Computed properties of La4Ni3PtSi4 (C2)

This crystal was derived from LaNiSi (I41md) by replacing 25% of the Ni by Pt in an ordered pattern.

Structure relaxed by r2SCAN in a DFT program. Relaxed separately: PBEsol and the machine-learned potential MACE-MPA-0.

Computing times, on virtual CPUs of a shared AMD EPYC server
Method | k-points | One run
r2SCAN | 5×5×5 | 2.1 min on 1 CPU
PBEsol | 5×5×5 | 89 s on 1 CPU
MACE-MPA-0 | n/a | under 1 s on 1 CPU
One run is the wall time to compute the 12-atom cell from scratch, at fixed geometry with those k-points, plus any analysis of its bands, orbitals and charges, which differs between methods.

The properties listed below are for a state with no moment on Ni. The density of states is a broadened average over interpolated bands, and can be 20% or more from the value at the Fermi level itself.

Formation energy (eV/atom): r2SCAN gives −0.864, PBEsol gives −0.836, MACE-MPA-0 gives −0.836
Volume per atom (Å³): r2SCAN gives 20.89, PBEsol gives 20.20, MACE-MPA-0 gives 21.04
Bulk modulus (GPa): PBEsol gives 105, MACE-MPA-0 gives 81
Density of states within 0.4 eV of E_F (states/eV per atom): r2SCAN gives 0.70, PBEsol gives 0.76
Shear modulus (GPa): PBEsol gives 35, MACE-MPA-0 gives 31
Debye temperature from elasticity (K): PBEsol gives 272, MACE-MPA-0 gives 256

It has no band gap in r2SCAN, and the states at the Fermi level are mainly La d, Si p and Ni d.

At 0 K, r2SCAN finds no imaginary vibration at the zone centre.

data_La4Ni3PtSi4
_symmetry_space_group_name_H-M 'C2'
_symmetry_Int_Tables_number 5
_cell_length_a 5.956
_cell_length_b 14.13
_cell_length_c 5.957
_cell_angle_alpha 90
_cell_angle_beta 90.87
_cell_angle_gamma 90
loop_
_atom_site_label
_atom_site_fract_x
_atom_site_fract_y
_atom_site_fract_z
Si1 0 0.4211 0
Si2 0 0.9138 0.5
Si3 0.2615 0.1727 0.2404
Pt1 0 0.0892 0.5
Ni1 0 0.5892 0
Ni2 0.25 0.3388 0.2488
La1 0 0.9985 0
La2 0 0.4999 0.5
La3 0.2446 0.2511 0.7497